Relaxed structures: LiAl

In LiAl, every Al atom was replaced by Zn or Cd. Each began in the structure of LiAl, and the atoms and the lattice relaxed within its symmetry.

LiAl (Fd-3m), relaxed in LDA (Quantum ESPRESSO):
{"group": "Fd-3m", "origin": 2, "cell": {"a": 6.236}, "sites": [["Al", "8b", 0.125, 0.125, 0.625], ["Li", "8a", 0.125, 0.125, 0.125]]}

LiZn (Fd-3m), relaxed in LDA (Quantum ESPRESSO):
{"group": "Fd-3m", "origin": 2, "cell": {"a": 5.921}, "sites": [["Li", "8a", 0.125, 0.125, 0.125], ["Zn", "8b", 0.125, 0.125, 0.625]]}

LiZn (Fd-3m), relaxed in PBE (SIESTA):
{"group": "Fd-3m", "origin": 2, "cell": {"a": 6.096}, "sites": [["Li", "8a", 0.125, 0.125, 0.125], ["Zn", "8b", 0.125, 0.125, 0.625]]}

LiCd (Fd-3m), held on the lattice of LiAl, relaxed in LDA (Quantum ESPRESSO):
{"group": "Fd-3m", "origin": 2, "cell": {"a": 6.236}, "sites": [["Cd", "8b", 0.125, 0.125, 0.625], ["Li", "8a", 0.125, 0.125, 0.125]]}
